Relaxed structures: Ir6Zn3ZrAl2

Biaxial strain was applied to Ir6Zn3ZrAl2 in the (100) plane. Positive strain is tensile. Indices refer to the conventional cell of the ordered crystal (Immm). On the cubic axes of the simpler crystal in which Zr and Al aren't told apart, (100) is of the type {110}. The atoms and the rest of the lattice relaxed, so that the only stress is the imposed one.

Ir6Zn3ZrAl2 (Immm), -1.5% biaxial strain in the (100) plane, relaxed in r2SCAN:
{"group": "Immm", "cell": {"a": 4.371, "b": 6.019, "c": 12.694}, "sites": [["Al", "4j", 0, 0.5, 0.3308], ["Ir", "4h", 0, 0.2675, 0.5], ["Ir", "8l", 0, 0.2416, 0.1724], ["Zn", "2a", 0, 0, 0], ["Zn", "4i", 0, 0, 0.3407], ["Zr", "2d", 0, 0.5, 0]]}

Ir6Zn3ZrAl2 (Immm), -1.5% biaxial strain in the (100) plane, relaxed in PBEsol:
{"group": "Immm", "cell": {"a": 4.354, "b": 6.001, "c": 12.647}, "sites": [["Al", "4j", 0, 0.5, 0.3307], ["Ir", "4h", 0, 0.2676, 0.5], ["Ir", "8l", 0, 0.2415, 0.1724], ["Zn", "2a", 0, 0, 0], ["Zn", "4i", 0, 0, 0.341], ["Zr", "2d", 0, 0.5, 0]]}

Ir6Zn3ZrAl2 (Immm), -1.5% biaxial strain in the (100) plane, relaxed in HSE06:
{"group": "Immm", "cell": {"a": 4.366, "b": 6.004, "c": 12.68}, "sites": [["Al", "4j", 0, 0.5, 0.331], ["Ir", "4h", 0, 0.2666, 0.5], ["Ir", "8l", 0, 0.2424, 0.1722], ["Zn", "2a", 0, 0, 0], ["Zn", "4i", 0, 0, 0.3403], ["Zr", "2d", 0, 0.5, 0]]}

Ir6Zn3ZrAl2 (Immm), -1.5% biaxial strain in the (100) plane, relaxed in HISS:
{"group": "Immm", "cell": {"a": 4.349, "b": 5.982, "c": 12.63}, "sites": [["Al", "4j", 0, 0.5, 0.3311], ["Ir", "4h", 0, 0.2662, 0.5], ["Ir", "8l", 0, 0.2427, 0.1721], ["Zn", "2a", 0, 0, 0], ["Zn", "4i", 0, 0, 0.34], ["Zr", "2d", 0, 0.5, 0]]}

Ir6Zn3ZrAl2 (Immm), -0.75% biaxial strain in the (100) plane, relaxed in r2SCAN:
{"group": "Immm", "cell": {"a": 4.345, "b": 6.065, "c": 12.791}, "sites": [["Al", "4j", 0, 0.5, 0.3306], ["Ir", "4h", 0, 0.2679, 0.5], ["Ir", "8l", 0, 0.2415, 0.1722], ["Zn", "2a", 0, 0, 0], ["Zn", "4i", 0, 0, 0.3406], ["Zr", "2d", 0, 0.5, 0]]}

Ir6Zn3ZrAl2 (Immm), -0.75% biaxial strain in the (100) plane, relaxed in PBEsol:
{"group": "Immm", "cell": {"a": 4.328, "b": 6.047, "c": 12.743}, "sites": [["Al", "4j", 0, 0.5, 0.3305], ["Ir", "4h", 0, 0.268, 0.5], ["Ir", "8l", 0, 0.2414, 0.1722], ["Zn", "2a", 0, 0, 0], ["Zn", "4i", 0, 0, 0.3409], ["Zr", "2d", 0, 0.5, 0]]}

Ir6Zn3ZrAl2 (Immm), -0.75% biaxial strain in the (100) plane, relaxed in HSE06:
{"group": "Immm", "cell": {"a": 4.342, "b": 6.05, "c": 12.776}, "sites": [["Al", "4j", 0, 0.5, 0.3308], ["Ir", "4h", 0, 0.2669, 0.5], ["Ir", "8l", 0, 0.2423, 0.172], ["Zn", "2a", 0, 0, 0], ["Zn", "4i", 0, 0, 0.3402], ["Zr", "2d", 0, 0.5, 0]]}

Ir6Zn3ZrAl2 (Immm), -0.75% biaxial strain in the (100) plane, relaxed in HISS:
{"group": "Immm", "cell": {"a": 4.326, "b": 6.027, "c": 12.726}, "sites": [["Al", "4j", 0, 0.5, 0.331], ["Ir", "4h", 0, 0.2664, 0.5], ["Ir", "8l", 0, 0.2426, 0.1719], ["Zn", "2a", 0, 0, 0], ["Zn", "4i", 0, 0, 0.3399], ["Zr", "2d", 0, 0.5, 0]]}

Ir6Zn3ZrAl2 (Immm), +0.75% biaxial strain in the (100) plane, relaxed in r2SCAN:
{"group": "Immm", "cell": {"a": 4.292, "b": 6.157, "c": 12.984}, "sites": [["Al", "4j", 0, 0.5, 0.3301], ["Ir", "4h", 0, 0.2686, 0.5], ["Ir", "8l", 0, 0.2412, 0.1718], ["Zn", "2a", 0, 0, 0], ["Zn", "4i", 0, 0, 0.3402], ["Zr", "2d", 0, 0.5, 0]]}

Ir6Zn3ZrAl2 (Immm), +0.75% biaxial strain in the (100) plane, relaxed in PBEsol:
{"group": "Immm", "cell": {"a": 4.275, "b": 6.138, "c": 12.936}, "sites": [["Al", "4j", 0, 0.5, 0.3301], ["Ir", "4h", 0, 0.2687, 0.5], ["Ir", "8l", 0, 0.2411, 0.1718], ["Zn", "2a", 0, 0, 0], ["Zn", "4i", 0, 0, 0.3407], ["Zr", "2d", 0, 0.5, 0]]}

Ir6Zn3ZrAl2 (Immm), +0.75% biaxial strain in the (100) plane, relaxed in HSE06:
{"group": "Immm", "cell": {"a": 4.292, "b": 6.141, "c": 12.969}, "sites": [["Al", "4j", 0, 0.5, 0.3305], ["Ir", "4h", 0, 0.2674, 0.5], ["Ir", "8l", 0, 0.2419, 0.1715], ["Zn", "2a", 0, 0, 0], ["Zn", "4i", 0, 0, 0.3398], ["Zr", "2d", 0, 0.5, 0]]}

Ir6Zn3ZrAl2 (Immm), +0.75% biaxial strain in the (100) plane, relaxed in HISS:
{"group": "Immm", "cell": {"a": 4.278, "b": 6.119, "c": 12.918}, "sites": [["Al", "4j", 0, 0.5, 0.3306], ["Ir", "4h", 0, 0.2669, 0.5], ["Ir", "8l", 0, 0.2422, 0.1714], ["Zn", "2a", 0, 0, 0], ["Zn", "4i", 0, 0, 0.3395], ["Zr", "2d", 0, 0.5, 0]]}

Ir6Zn3ZrAl2 (Immm), +1.5% biaxial strain in the (100) plane, relaxed in r2SCAN:
{"group": "Immm", "cell": {"a": 4.266, "b": 6.203, "c": 13.08}, "sites": [["Al", "4j", 0, 0.5, 0.3299], ["Ir", "4h", 0, 0.2689, 0.5], ["Ir", "8l", 0, 0.2411, 0.1716], ["Zn", "2a", 0, 0, 0], ["Zn", "4i", 0, 0, 0.34], ["Zr", "2d", 0, 0.5, 0]]}

Ir6Zn3ZrAl2 (Immm), +1.5% biaxial strain in the (100) plane, relaxed in PBEsol:
{"group": "Immm", "cell": {"a": 4.248, "b": 6.184, "c": 13.032}, "sites": [["Al", "4j", 0, 0.5, 0.3299], ["Ir", "4h", 0, 0.269, 0.5], ["Ir", "8l", 0, 0.241, 0.1716], ["Zn", "2a", 0, 0, 0], ["Zn", "4i", 0, 0, 0.3405], ["Zr", "2d", 0, 0.5, 0]]}

Ir6Zn3ZrAl2 (Immm), +1.5% biaxial strain in the (100) plane, relaxed in HSE06:
{"group": "Immm", "cell": {"a": 4.267, "b": 6.187, "c": 13.066}, "sites": [["Al", "4j", 0, 0.5, 0.3303], ["Ir", "4h", 0, 0.2676, 0.5], ["Ir", "8l", 0, 0.2417, 0.1713], ["Zn", "2a", 0, 0, 0], ["Zn", "4i", 0, 0, 0.3396], ["Zr", "2d", 0, 0.5, 0]]}

Ir6Zn3ZrAl2 (Immm), +1.5% biaxial strain in the (100) plane, relaxed in HISS:
{"group": "Immm", "cell": {"a": 4.254, "b": 6.164, "c": 13.014}, "sites": [["Al", "4j", 0, 0.5, 0.3304], ["Ir", "4h", 0, 0.2671, 0.5], ["Ir", "8l", 0, 0.242, 0.1712], ["Zn", "2a", 0, 0, 0], ["Zn", "4i", 0, 0, 0.3392], ["Zr", "2d", 0, 0.5, 0]]}

Ir6Zn3ZrAl2 (Immm), +1.5% biaxial strain in the (100) plane, other dimensions held, relaxed in r2SCAN:
{"group": "Immm", "cell": {"a": 4.319, "b": 6.203, "c": 13.08}, "sites": [["Al", "4j", 0, 0.5, 0.3301], ["Ir", "4h", 0, 0.2687, 0.5], ["Ir", "8l", 0, 0.2412, 0.1718], ["Zn", "2a", 0, 0, 0], ["Zn", "4i", 0, 0, 0.3403], ["Zr", "2d", 0, 0.5, 0]]}

Ir6Zn3ZrAl2 (Immm), +1.5% biaxial strain in the (100) plane, other dimensions held, relaxed in PBEsol:
{"group": "Immm", "cell": {"a": 4.302, "b": 6.184, "c": 13.032}, "sites": [["Al", "4j", 0, 0.5, 0.33], ["Ir", "4h", 0, 0.2688, 0.5], ["Ir", "8l", 0, 0.2411, 0.1718], ["Zn", "2a", 0, 0, 0], ["Zn", "4i", 0, 0, 0.3407], ["Zr", "2d", 0, 0.5, 0]]}

Ir6Zn3ZrAl2 (Immm), +1.5% biaxial strain in the (100) plane, other dimensions held, relaxed in HSE06:
{"group": "Immm", "cell": {"a": 4.317, "b": 6.187, "c": 13.066}, "sites": [["Al", "4j", 0, 0.5, 0.3304], ["Ir", "4h", 0, 0.2674, 0.5], ["Ir", "8l", 0, 0.2419, 0.1715], ["Zn", "2a", 0, 0, 0], ["Zn", "4i", 0, 0, 0.3398], ["Zr", "2d", 0, 0.5, 0]]}

Ir6Zn3ZrAl2 (Immm), +1.5% biaxial strain in the (100) plane, other dimensions held, relaxed in HISS:
{"group": "Immm", "cell": {"a": 4.302, "b": 6.164, "c": 13.014}, "sites": [["Al", "4j", 0, 0.5, 0.3306], ["Ir", "4h", 0, 0.2669, 0.5], ["Ir", "8l", 0, 0.2422, 0.1714], ["Zn", "2a", 0, 0, 0], ["Zn", "4i", 0, 0, 0.3395], ["Zr", "2d", 0, 0.5, 0]]}
